Relaxed structures: La4SSe5

One point defect at a time was put into La4SSe5: Se vacancy (site 1 of 2); La vacancy (next to 6 Se). The perfect cell has 30 atoms. Its lattice was held, and the atoms relaxed.

A neutral Se vacancy (site 1 of 2) in La4SSe5 (Immm), 30-atom cell, spin-polarized, relaxed in r2SCAN (VASP):
{"group": "C2/m", "cell": {"a": 9.214, "b": 17.813, "c": 11.914, "beta": 104.7}, "sites": [["La", "4h", 0, 0.2114, 0.5], ["La", "4i", 0.0004, 0, 0.2598], ["La", "4i", 0.1548, 0.5, 0.9115], ["La", "4i", 0.1657, 0.5, 0.4166], ["La", "8j", 0.1654, 0.2898, 0.1665], ["S", "2c", 0, 0, 0.5], ["S", "4i", 0.1672, 0.5, 0.1648], ["Se", "4i", 0.1681, 0.5, 0.6671], ["Se", "8j", 0.0079, 0.1647, 0.749], ["Se", "8j", 0.1632, 0.3354, 0.9207], ["Se", "8j", 0.1742, 0.334, 0.4124]]}

A neutral Se vacancy (site 1 of 2) in La4SSe5 (Immm), 30-atom cell, spin-polarized, relaxed in PBEsol (VASP) (doubtful):
{"group": "C2/m", "cell": {"a": 9.093, "b": 17.539, "c": 11.771, "beta": 104.5}, "sites": [["La", "4h", 0, 0.2098, 0.5], ["La", "4i", 0.0011, 0, 0.2653], ["La", "4i", 0.1451, 0.5, 0.9079], ["La", "4i", 0.1662, 0.5, 0.4169], ["La", "8j", 0.1655, 0.2922, 0.1664], ["S", "2c", 0, 0, 0.5], ["S", "4i", 0.1711, 0.5, 0.1649], ["Se", "4i", 0.1675, 0.5, 0.667], ["Se", "8j", 0.0057, 0.1652, 0.7505], ["Se", "8j", 0.1659, 0.3352, 0.9196], ["Se", "8j", 0.1729, 0.3332, 0.4129]]}

A neutral La vacancy (next to 6 Se) in La4SSe5 (Immm), 30-atom cell, spin-polarized, relaxed in r2SCAN (VASP):
{"group": "C2", "cell": {"a": 9.214, "b": 17.813, "c": 11.914, "beta": 104.7}, "sites": [["La", "2a", 0, 0.0739, 0], ["La", "4c", 0.0041, 0.8225, 0.7606], ["La", "4c", 0.1645, 0.3234, 0.4148], ["La", "4c", 0.1675, 0.3481, 0.9128], ["La", "4c", 0.1755, 0.1094, 0.6784], ["La", "4c", 0.1856, 0.5279, 0.6528], ["S", "2a", 0, 0.8459, 0], ["S", "4c", 0.1752, 0.3449, 0.6651], ["Se", "2b", 0, 0.817, 0.5], ["Se", "4c", 0.0065, 0.9915, 0.7714], ["Se", "4c", 0.0333, 0.6438, 0.7737], ["Se", "4c", 0.1522, 0.4874, 0.4068], ["Se", "4c", 0.1548, 0.1882, 0.8907], ["Se", "4c", 0.1553, 0.1571, 0.4302], ["Se", "4c", 0.1569, 0.5342, 0.901], ["Se", "4c", 0.1678, 0.3415, 0.1632]]}

A neutral La vacancy (next to 6 Se) in La4SSe5 (Immm), 30-atom cell, spin-polarized, relaxed in PBEsol (VASP):
{"group": "C2", "cell": {"a": 9.093, "b": 17.539, "c": 11.771, "beta": 104.5}, "sites": [["La", "2a", 0, 0.0716, 0], ["La", "4c", 0.0032, 0.8207, 0.7608], ["La", "4c", 0.1636, 0.3231, 0.4143], ["La", "4c", 0.1681, 0.351, 0.913], ["La", "4c", 0.1759, 0.1111, 0.6786], ["La", "4c", 0.1871, 0.5259, 0.6522], ["S", "2a", 0, 0.85, 0], ["S", "4c", 0.1752, 0.3452, 0.6643], ["Se", "2b", 0, 0.8161, 0.5], ["Se", "4c", 0.0091, 0.9912, 0.7711], ["Se", "4c", 0.0354, 0.6435, 0.7733], ["Se", "4c", 0.151, 0.4879, 0.4043], ["Se", "4c", 0.1544, 0.1562, 0.4289], ["Se", "4c", 0.1561, 0.5333, 0.9021], ["Se", "4c", 0.1576, 0.1889, 0.8934], ["Se", "4c", 0.1679, 0.3414, 0.1633]]}
